Crystal record: NaAuS2 (Pmmm)

NaAuS2 was modelled from KAuS2 (Pmmm) by replacing K by Na.

Method
r2SCAN: meta-GGA DFT (VASP), gave the structure
PBEsol: plane-wave DFT (VASP), relaxed for itself
PET-OMat-S: machine-learned potential, relaxed for itself
MGGAC: meta-GGA DFT (VASP), at the r2SCAN geometry

Computing times, on virtual CPUs of a shared Intel Xeon server
Method | k-points | One run
r2SCAN (VASP) | 9×7×5 | 70 s on 1 CPU
PBEsol (VASP) | 9×7×5 | 26 s on 1 CPU
MGGAC (VASP) | 9×7×5 | 87 s on 1 CPU
TPSS (VASP) | 9×7×5 | 1.7 min on 1 CPU
PET-OMat-S | n/a | under 1 s on 1 CPU
One run is the wall time to compute the 4-atom cell from scratch, at fixed geometry with those k-points, plus any analysis of its bands, orbitals and charges, which differs between methods.

A machine-learned potential finds that this structure, once disturbed, distorts and gains at least 55 meV per atom. The formation energy's elemental references include the S8 molecule. MGGAC is a meta-GGA whose exchange comes from a model hole and depends on the kinetic energy density alone.

Properties
Property | Method and value
Band gap (eV) | r2SCAN gives 0.00, PBEsol gives 0.00, MGGAC gives 0.31
Formation energy (eV/atom) | r2SCAN gives −0.548, PBEsol gives −0.444, PET-OMat-S gives −0.457
Volume per atom (Å³) | r2SCAN gives 22.76, PBEsol gives 22.41, PET-OMat-S gives 23.48
Harmonic-mean electron mass (m_e) | MGGAC gives 0.333
Harmonic-mean hole mass (m_e) | MGGAC gives 0.86
Highest TO phonon at Γ (cm⁻¹) | PBEsol gives 332, PET-OMat-S gives 315

It has no band gap in r2SCAN.

Stability
At 0 K, PBEsol finds it unstable against strain.

Structure
Orthorhombic, Pmmm (No. 47), with a = 3.440 Å, b = 4.062 Å, c = 6.516 Å
S 2t (1/2, 1/2, 0.253)
Na 1a (0, 0, 0)
Au 1g (0, 1/2, 1/2)